Relaxed structures: IrGa

Superlattices of IrGa and IrGe were built with (010) interfaces. Each has n planes of Ga and then n of Ge, and n was varied. Each stands free: its atoms and lattice relaxed, so the two kinds of layer share one in-plane lattice. The two pure crystals are given unstrained, in the same structure.

Ir2GaGe (Pmc21), 1 + 1 superlattice, relaxed in PBEsol (VASP):
{"group": "Pmc2_1", "cell": {"a": 3.019, "b": 6.644, "c": 5.912}, "sites": [["Ga", "2a", 0, 0.3012, 0.1953], ["Ge", "2b", 0.5, 0.2018, 0.8067], ["Ir", "2a", 0, 0.0461, 0.5044], ["Ir", "2b", 0.5, 0.4549, 0.4935]]}

Ir2GaGe (P21/c), 2 + 2 superlattice, relaxed in PBEsol (VASP):
{"group": "P2_1/c", "cell": {"a": 6.043, "b": 6.629, "c": 5.919, "beta": 90.0}, "sites": [["Ga", "4e", 0.3783, 0.5498, 0.808], ["Ge", "4e", 0.1298, 0.0511, 0.6947], ["Ir", "4e", 0.1208, 0.7052, 0.5074], ["Ir", "4e", 0.3712, 0.2013, 0.9944]]}

IrGe (Pnma), relaxed in r2SCAN (VASP):
{"group": "Pnma", "cell": {"a": 5.575, "b": 3.573, "c": 6.293}, "sites": [["Ge", "4c", 0.1938, 0.25, 0.4221], ["Ir", "4c", 0.0018, 0.25, 0.7903]]}
